Relaxed structures: NbN

In NbN, one Nb atom in 24 was replaced by As or Ba. All runs used one cell of 48 atoms, in which the atoms and the lattice relaxed.

As substituting for Nb in NbN (P63/mmc), 1 in 24, relaxed in r2SCAN:
{"group": "C2", "cell": {"a": 12.66, "b": 10.327, "c": 8.16, "beta": 105.23}, "sites": [["As", "2a", 0, 0.1194, 0], ["N", "4c", 0.0002, 0.1699, 0.7407], ["N", "4c", 0.001, 0.666, 0.2505], ["N", "4c", 0.0833, 0.9172, 0.4169], ["N", "4c", 0.0836, 0.4164, 0.9172], ["N", "4c", 0.084, 0.4175, 0.4162], ["N", "4c", 0.0869, 0.9058, 0.9124], ["N", "4c", 0.1666, 0.6661, 0.5813], ["N", "4c", 0.1667, 0.6659, 0.0836], ["N", "4c", 0.167, 0.1667, 0.5838], ["N", "4c", 0.1727, 0.1692, 0.0863], ["N", "4c", 0.2493, 0.9171, 0.2501], ["N", "4c", 0.2497, 0.9167, 0.7496], ["Nb", "2a", 0, 0.5835, 0], ["Nb", "2b", 0, 0.2519, 0.5], ["Nb", "2b", 0, 0.7497, 0.5], ["Nb", "4c", 0.0819, 0.8349, 0.1643], ["Nb", "4c", 0.082, 0.9988, 0.6674], ["Nb", "4c", 0.0836, 0.4999, "2/3"], ["Nb", "4c", 0.084, 0.3356, 0.1676], ["Nb", "4c", 0.1657, 0.7484, 0.8313], ["Nb", "4c", 0.167, 0.5845, 0.3329], ["Nb", "4c", 0.1671, 0.0838, 0.3349], ["Nb", "4c", 0.1678, 0.2505, 0.8328], ["Nb", "4c", 0.2484, 0.9984, 0.001], ["Nb", "4c", 0.2499, 0.8332, 0.5004]]}

As substituting for Nb in NbN (P63/mmc), 1 in 24, relaxed in PBEsol:
{"group": "C2", "cell": {"a": 12.524, "b": 10.276, "c": 8.096, "beta": 104.74}, "sites": [["As", "2a", 0, 0.112, 0], ["N", "4c", 0.0002, 0.1701, 0.7405], ["N", "4c", 0.001, 0.6662, 0.2505], ["N", "4c", 0.0834, 0.9172, 0.417], ["N", "4c", 0.0836, 0.4164, 0.9171], ["N", "4c", 0.0839, 0.4177, 0.4162], ["N", "4c", 0.0866, 0.9075, 0.9128], ["N", "4c", 0.1665, 0.6661, 0.5814], ["N", "4c", 0.1665, 0.6661, 0.0833], ["N", "4c", 0.1669, 0.1668, 0.5837], ["N", "4c", 0.1729, 0.1694, 0.0865], ["N", "4c", 0.2495, 0.9171, 0.2502], ["N", "4c", 0.2497, 0.9168, 0.7498], ["Nb", "2a", 0, 0.5835, 0], ["Nb", "2b", 0, 0.2522, 0.5], ["Nb", "2b", 0, 0.7498, 0.5], ["Nb", "4c", 0.0822, 0.9992, 0.6673], ["Nb", "4c", 0.0822, 0.8351, 0.1648], ["Nb", "4c", 0.0835, 0.5001, 0.6665], ["Nb", "4c", 0.0835, 0.3347, 0.1668], ["Nb", "4c", 0.1655, 0.7486, 0.8311], ["Nb", "4c", 0.1668, 0.0837, 0.3343], ["Nb", "4c", 0.167, 0.5842, 0.3328], ["Nb", "4c", 0.1676, 0.2508, 0.833], ["Nb", "4c", 0.2487, 0.9988, 0.001], ["Nb", "4c", 0.25, 0.3333, 0.4994]]}

As substituting for Nb in NbN (P63/mmc), 1 in 24, relaxed in r2SCAN+rVV10:
{"group": "C2", "cell": {"a": 12.637, "b": 10.306, "c": 8.145, "beta": 105.22}, "sites": [["As", "2a", 0, 0.1182, 0], ["N", "4c", 0.0002, 0.1699, 0.7408], ["N", "4c", 0.001, 0.666, 0.2505], ["N", "4c", 0.0834, 0.9172, 0.4169], ["N", "4c", 0.0836, 0.4164, 0.9172], ["N", "4c", 0.084, 0.4175, 0.4161], ["N", "4c", 0.0868, 0.9061, 0.9125], ["N", "4c", 0.1666, 0.6661, 0.5813], ["N", "4c", 0.1666, 0.6659, 0.0835], ["N", "4c", 0.167, 0.1667, 0.5838], ["N", "4c", 0.1727, 0.1692, 0.0863], ["N", "4c", 0.2493, 0.9171, 0.2501], ["N", "4c", 0.2497, 0.9167, 0.7496], ["Nb", "2a", 0, 0.5835, 0], ["Nb", "2b", 0, 0.2519, 0.5], ["Nb", "2b", 0, 0.7497, 0.5], ["Nb", "4c", 0.0819, 0.835, 0.1643], ["Nb", "4c", 0.082, 0.9989, 0.6674], ["Nb", "4c", 0.0836, 0.5, 0.6667], ["Nb", "4c", 0.0839, 0.3354, 0.1675], ["Nb", "4c", 0.1657, 0.7484, 0.8313], ["Nb", "4c", 0.167, 0.5844, 0.3329], ["Nb", "4c", 0.167, 0.0837, 0.3347], ["Nb", "4c", 0.1678, 0.2506, 0.8328], ["Nb", "4c", 0.2485, 0.9985, 0.001], ["Nb", "4c", 0.2499, 0.8332, 0.5004]]}

As substituting for Nb in NbN (P63/mmc), 1 in 24, relaxed in HSE06:
{"group": "C2", "cell": {"a": 12.577, "b": 10.255, "c": 8.107, "beta": 105.21}, "sites": [["As", "2a", 0, 0.1165, 0], ["N", "4c", 0.0002, 0.1702, 0.7406], ["N", "4c", 0.0011, 0.6662, 0.2505], ["N", "4c", 0.0835, 0.9172, 0.4172], ["N", "4c", 0.0835, 0.4165, 0.9174], ["N", "4c", 0.0841, 0.4174, 0.416], ["N", "4c", 0.0867, 0.906, 0.9126], ["N", "4c", 0.1666, 0.6662, 0.5813], ["N", "4c", 0.1667, 0.666, 0.0836], ["N", "4c", 0.1671, 0.1668, 0.5839], ["N", "4c", 0.1729, 0.1695, 0.0865], ["N", "4c", 0.2496, 0.917, 0.2503], ["N", "4c", 0.2498, 0.9167, 0.7496], ["Nb", "2a", 0, 0.5837, 0], ["Nb", "2b", 0, 0.2518, 0.5], ["Nb", "2b", 0, 0.7498, 0.5], ["Nb", "4c", 0.0818, 0.9989, 0.6673], ["Nb", "4c", 0.082, 0.8352, 0.1643], ["Nb", "4c", 0.0836, 0.4999, 0.6667], ["Nb", "4c", 0.0837, 0.3351, 0.1673], ["Nb", "4c", 0.1658, 0.7485, 0.8313], ["Nb", "4c", 0.1669, 0.0838, 0.3345], ["Nb", "4c", 0.167, 0.5845, 0.333], ["Nb", "4c", 0.1676, 0.2506, 0.833], ["Nb", "4c", 0.2485, 0.9984, 0.0012], ["Nb", "4c", 0.2499, 0.8331, 0.5003]]}

As substituting for Nb in NbN (P63/mmc), 1 in 24, relaxed in HISS:
{"group": "C2", "cell": {"a": 12.562, "b": 10.218, "c": 8.09, "beta": 105.36}, "sites": [["As", "2a", 0, 0.1184, 0], ["N", "4c", 0.0003, 0.1702, 0.7409], ["N", "4c", 0.001, 0.6661, 0.2503], ["N", "4c", 0.0835, 0.4164, 0.9175], ["N", "4c", 0.0835, 0.9172, 0.4172], ["N", "4c", 0.0842, 0.4173, 0.4159], ["N", "4c", 0.0867, 0.9055, 0.9125], ["N", "4c", 0.1666, 0.6659, 0.0837], ["N", "4c", 0.1668, 0.6663, 0.5813], ["N", "4c", 0.1672, 0.1668, 0.5837], ["N", "4c", 0.1727, 0.1695, 0.0863], ["N", "4c", 0.2495, 0.917, 0.2503], ["N", "4c", 0.25, 0.9167, 0.7494], ["Nb", "2a", 0, 0.5836, 0], ["Nb", "2b", 0, 0.2516, 0.5], ["Nb", "2b", 0, 0.7499, 0.5], ["Nb", "4c", 0.0818, 0.8352, 0.1639], ["Nb", "4c", 0.0819, 0.9988, 0.6673], ["Nb", "4c", 0.0837, 0.4998, 0.6669], ["Nb", "4c", 0.0839, 0.3352, 0.1676], ["Nb", "4c", 0.1659, 0.7485, 0.8315], ["Nb", "4c", 0.1669, 0.0838, 0.3346], ["Nb", "4c", 0.167, 0.5846, 0.3332], ["Nb", "4c", 0.1677, 0.2504, 0.833], ["Nb", "4c", 0.2484, 0.9983, 0.0011], ["Nb", "4c", 0.2498, 0.8332, 0.5]]}

Ba substituting for Nb in NbN (P63/mmc), 1 in 24, relaxed in r2SCAN:
{"group": "R32", "cell": {"a": 10.411, "c": 16.818}, "sites": [["Ba", "3a", 0, 0, 0], ["N", "18f", 0.0002, 0.3321, 0.9172], ["N", "18f", 0.0009, 0.8165, 0.0901], ["N", "18f", 0.0022, 0.8377, 0.4162], ["N", "18f", 0.003, 0.8359, 0.2503], ["Nb", "6c", 0, 0, 0.3332], ["Nb", "9d", 0, 0.4984, 0], ["Nb", "9e", 0, 0.1679, 0.5], ["Nb", "9e", 0, 0.6727, 0.5], ["Nb", "18f", 0.0015, 0.1678, 0.8329], ["Nb", "18f", 0.0095, 0.5076, 0.3333]]}

Ba substituting for Nb in NbN (P63/mmc), 1 in 24, relaxed in PBEsol:
{"group": "R32", "cell": {"a": 10.364, "c": 16.604}, "sites": [["Ba", "3a", 0, 0, 0], ["N", "18f", 0.0002, 0.3325, 0.917], ["N", "18f", 0.0009, 0.8167, 0.0898], ["N", "18f", 0.002, 0.8378, 0.4162], ["N", "18f", 0.0029, 0.8356, 0.2501], ["Nb", "6c", 0, 0, 0.3329], ["Nb", "9d", 0, 0.4987, 0], ["Nb", "9e", 0, 0.1678, 0.5], ["Nb", "9e", 0, 0.673, 0.5], ["Nb", "18f", 0.0015, 0.1679, 0.833], ["Nb", "18f", 0.0082, 0.5063, 0.3334]]}

Ba substituting for Nb in NbN (P63/mmc), 1 in 24, relaxed in r2SCAN+rVV10:
{"group": "R32", "cell": {"a": 10.391, "c": 16.784}, "sites": [["Ba", "3a", 0, 0, 0], ["N", "18f", 0.0002, 0.3321, 0.9172], ["N", "18f", 0.0009, 0.8166, 0.09], ["N", "18f", 0.0022, 0.8377, 0.4162], ["N", "18f", 0.003, 0.8358, 0.2502], ["Nb", "6c", 0, 0, 0.3331], ["Nb", "9d", 0, 0.4984, 0], ["Nb", "9e", 0, 0.1679, 0.5], ["Nb", "9e", 0, 0.6727, 0.5], ["Nb", "18f", 0.0015, 0.1678, 0.833], ["Nb", "18f", 0.0093, 0.5074, 0.3333]]}

Ba substituting for Nb in NbN (P63/mmc), 1 in 24, relaxed in HSE06:
{"group": "R32", "cell": {"a": 10.344, "c": 16.697}, "sites": [["Ba", "3a", 0, 0, 0], ["N", "18f", 0.0003, 0.332, 0.9173], ["N", "18f", 0.0009, 0.8167, 0.0902], ["N", "18f", 0.0022, 0.8376, 0.4162], ["N", "18f", 0.003, 0.8358, 0.2504], ["Nb", "6c", 0, 0, 0.3332], ["Nb", "9d", 0, 0.4984, 0], ["Nb", "9e", 0, 0.1682, 0.5], ["Nb", "9e", 0, 0.6726, 0.5], ["Nb", "18f", 0.0017, 0.1677, 0.8329], ["Nb", "18f", 0.0096, 0.5081, 0.3333]]}

Ba substituting for Nb in NbN (P63/mmc), 1 in 24, relaxed in HISS:
{"group": "R32", "cell": {"a": 10.307, "c": 16.698}, "sites": [["Ba", "3a", 0, 0, 0], ["N", "18f", 0.0004, 0.3315, 0.9175], ["N", "18f", 0.001, 0.8167, 0.0903], ["N", "18f", 0.0024, 0.8374, 0.4161], ["N", "18f", 0.0031, 0.8358, 0.2506], ["Nb", "6c", 0, 0, 0.3334], ["Nb", "9d", 0, 0.498, 0], ["Nb", "9e", 0, 0.1683, 0.5], ["Nb", "9e", 0, 0.6724, 0.5], ["Nb", "18f", 0.0018, 0.1677, 0.8328], ["Nb", "18f", 0.0101, 0.5091, 0.3333]]}
